Crystal record: Sn3Te2S2 (C2/m)

The starting structure is a calculated one from the Alexandria database (agm003308453).

How was it computed?
Structure relaxed by PBEsol in our DFT code. Also run on that structure: the hybrid HSE06 (our DFT code). Relaxed separately: the machine-learned potential PET-OMAD-S.

Computing times, on virtual CPUs of a shared Intel Xeon server
Method | k-points | One run
PBEsol (our DFT code) | 9×6×5 | 94 s on 2 CPUs
r2SCAN (VASP) | 9×6×5 | not given
HSE06 (our DFT code) | 9×6×5 | 2.1 min on 8 CPUs
PET-OMAD-S | n/a | under 1 s on 1 CPU
One run is the wall time to compute the 7-atom cell from scratch, at fixed geometry with those k-points, plus any analysis of its bands, orbitals and charges, which differs between methods.

The formation energy's elemental references include the S8 molecule. HSE06 tends to make a metal's bands too wide and its moments too large, so a GGA is often nearer to measurement. The density of states is a broadened average over interpolated bands, and can be 20% or more from the value at the Fermi level itself.

Where are the atoms?
data_Sn3Te2S2
_symmetry_space_group_name_H-M 'C2/m'
_symmetry_Int_Tables_number 12
_cell_length_a 15.119
_cell_length_b 4.032
_cell_length_c 6.844
_cell_angle_alpha 90
_cell_angle_beta 107.79
_cell_angle_gamma 90
loop_
_atom_site_label
_atom_site_fract_x
_atom_site_fract_y
_atom_site_fract_z
S1 0.8501 0 0.1477
Sn1 0 0 0
Sn2 0.2524 0 0.2414
Te1 0.6056 0 0.3164

What does the calculation predict?
Property | PBEsol | HSE06 | PET-OMAD-S
Formation energy (eV/atom) | −0.324 | n/a | −0.322
Volume per atom (Å³) | 28.37 | n/a | 28.06
Bulk modulus (GPa) | 33 | n/a | 30
Density of states at E_F (states/eV per atom) | 0.40 | 0.33 | n/a
Shear modulus (GPa) | 16 | n/a | 16
Debye temperature from elasticity (K) | 186 | n/a | 184
Highest phonon at Γ (cm⁻¹) | 242 | n/a | 240

It has no band gap in PBEsol, and the states at the Fermi level are mainly Te p, Sn s and S p. It has none in HSE06 either. Local-orbital rev-vdW-DF2 in the program CP2K disagrees on the volume per atom, giving 30.46 Å³.

What is known of its stability?
At 0 K, PBEsol finds no imaginary vibration at the zone centre.